Relaxed structures: Ag2Cu3Al5

Biaxial strain was applied to Ag2Cu3Al5 in the (100) plane. Positive strain is tensile. Indices refer to the conventional cell of the ordered crystal (Cm). The atoms and the rest of the lattice relaxed, so that the only stress is the imposed one.

Ag2Cu3Al5 (Cm), -0.8% biaxial strain in the (100) plane, relaxed in r2SCAN (VASP):
{"group": "Cm", "cell": {"a": 12.436, "b": 4.109, "c": 7.162, "beta": 124.8}, "sites": [["Ag", "2a", 0.1038, 0, 0.7743], ["Ag", "2a", 0.2463, 0.5, 0.7472], ["Al", "2a", 0.1241, 0.5, 0.032], ["Al", "2a", 0.1491, 0, 0.4411], ["Al", "2a", 0.3411, 0.5, 0.5171], ["Al", "2a", 0.3928, 0, 0.0223], ["Al", "2a", 0.4924, 0, 0.4871], ["Cu", "2a", 0.0039, 0, 0.015], ["Cu", "2a", 0.2582, 0, 0.2424], ["Cu", "2a", 0.3883, 0.5, 0.2216]]}

Ag2Cu3Al5 (Cm), -0.8% biaxial strain in the (100) plane, relaxed in PBEsol (VASP):
{"group": "Cm", "cell": {"a": 12.425, "b": 4.105, "c": 7.11, "beta": 124.83}, "sites": [["Ag", "2a", 0.1054, 0, 0.4355], ["Ag", "2a", 0.2453, 0.5, 0.7425], ["Al", "2a", 0.1237, 0.5, 0.216], ["Al", "2a", 0.1493, 0, 0.8577], ["Al", "2a", 0.3434, 0.5, 0.1637], ["Al", "2a", 0.3913, 0, 0.7645], ["Al", "2a", 0.4928, 0, 0.4975], ["Cu", "2a", 0.0027, 0, 0.994], ["Cu", "2a", 0.2586, 0, 0.275], ["Cu", "2a", 0.3876, 0.5, 0.5538]]}

Ag2Cu3Al5 (Cm), -1.6% biaxial strain in the (100) plane, relaxed in r2SCAN (VASP):
{"group": "Cm", "cell": {"a": 12.484, "b": 4.076, "c": 7.104, "beta": 124.65}, "sites": [["Ag", "2a", 0.2544, 0, 0.2529], ["Ag", "2a", 0.3962, 0.5, 0.2259], ["Al", "2a", 0.0075, 0.5, 0.513], ["Al", "2a", 0.1072, 0.5, 0.9789], ["Al", "2a", 0.1576, 0, 0.4798], ["Al", "2a", 0.3518, 0.5, 0.5615], ["Al", "2a", 0.3754, 0, 0.9648], ["Cu", "2a", 0.1116, 0, 0.7779], ["Cu", "2a", 0.2408, 0.5, 0.7568], ["Cu", "2a", 0.4975, 0.5, 0.9885]]}

Ag2Cu3Al5 (Cm), -1.6% biaxial strain in the (100) plane, relaxed in PBEsol (VASP):
{"group": "Cm", "cell": {"a": 12.419, "b": 4.071, "c": 7.053, "beta": 124.32}, "sites": [["Ag", "2a", 0.2554, 0, 0.2588], ["Ag", "2a", 0.395, 0.5, 0.5649], ["Al", "2a", 0.0071, 0.5, 0.502], ["Al", "2a", 0.1089, 0.5, 0.2344], ["Al", "2a", 0.1556, 0, 0.8367], ["Al", "2a", 0.3513, 0.5, 0.1413], ["Al", "2a", 0.3758, 0, 0.7864], ["Cu", "2a", 0.1122, 0, 0.4462], ["Cu", "2a", 0.2402, 0.5, 0.7233], ["Cu", "2a", 0.4985, 0.5, 0.0059]]}

Ag2Cu3Al5 (Cm), -2.4% biaxial strain in the (100) plane, relaxed in r2SCAN (VASP):
{"group": "Cm", "cell": {"a": 12.48, "b": 4.043, "c": 7.047, "beta": 124.12}, "sites": [["Ag", "2a", 0.2552, 0, 0.2573], ["Ag", "2a", 0.3964, 0.5, 0.5668], ["Al", "2a", 0.0074, 0.5, 0.5015], ["Al", "2a", 0.1072, 0.5, 0.2342], ["Al", "2a", 0.1565, 0, 0.8358], ["Al", "2a", 0.3525, 0.5, 0.141], ["Al", "2a", 0.375, 0, 0.7889], ["Cu", "2a", 0.1114, 0, 0.4453], ["Cu", "2a", 0.2395, 0.5, 0.7229], ["Cu", "2a", 0.4989, 0.5, 0.0063]]}

Ag2Cu3Al5 (Cm), -2.4% biaxial strain in the (100) plane, relaxed in PBEsol (VASP):
{"group": "Cm", "cell": {"a": 12.419, "b": 4.038, "c": 6.995, "beta": 123.73}, "sites": [["Ag", "2a", 0.1048, 0, 0.4345], ["Ag", "2a", 0.2437, 0.5, 0.7398], ["Al", "2a", 0.1248, 0.5, 0.2104], ["Al", "2a", 0.1481, 0, 0.86], ["Al", "2a", 0.3454, 0.5, 0.163], ["Al", "2a", 0.3908, 0, 0.7667], ["Al", "2a", 0.4931, 0, 0.4987], ["Cu", "2a", 0, 0, 0.994], ["Cu", "2a", 0.2613, 0, 0.2789], ["Cu", "2a", 0.3881, 0.5, 0.5539]]}

Ag2Cu3Al5 (Cm), -2.4% biaxial strain in the (100) plane, other dimensions held, relaxed in r2SCAN (VASP):
{"group": "Cm", "cell": {"a": 12.284, "b": 4.043, "c": 7.047, "beta": 124.28}, "sites": [["Ag", "2a", 0.2541, 0, 0.2512], ["Ag", "2a", 0.3976, 0.5, 0.2272], ["Al", "2a", 0.0073, 0.5, 0.5133], ["Al", "2a", 0.1082, 0.5, 0.9798], ["Al", "2a", 0.1587, 0, 0.4812], ["Al", "2a", 0.3508, 0.5, 0.5601], ["Al", "2a", 0.375, 0, 0.9654], ["Cu", "2a", 0.111, 0, 0.7771], ["Cu", "2a", 0.2407, 0.5, 0.7587], ["Cu", "2a", 0.4967, 0.5, 0.9859]]}

Ag2Cu3Al5 (Cm), -2.4% biaxial strain in the (100) plane, other dimensions held, relaxed in PBEsol (VASP):
{"group": "Cm", "cell": {"a": 12.298, "b": 4.038, "c": 6.995, "beta": 124.47}, "sites": [["Ag", "2a", 0.2552, 0, 0.2506], ["Ag", "2a", 0.396, 0.5, 0.2262], ["Al", "2a", 0.007, 0.5, 0.5124], ["Al", "2a", 0.1095, 0.5, 0.984], ["Al", "2a", 0.1565, 0, 0.4755], ["Al", "2a", 0.3505, 0.5, 0.5603], ["Al", "2a", 0.3755, 0, 0.9657], ["Cu", "2a", 0.1115, 0, 0.7772], ["Cu", "2a", 0.2403, 0.5, 0.7587], ["Cu", "2a", 0.4979, 0.5, 0.9894]]}
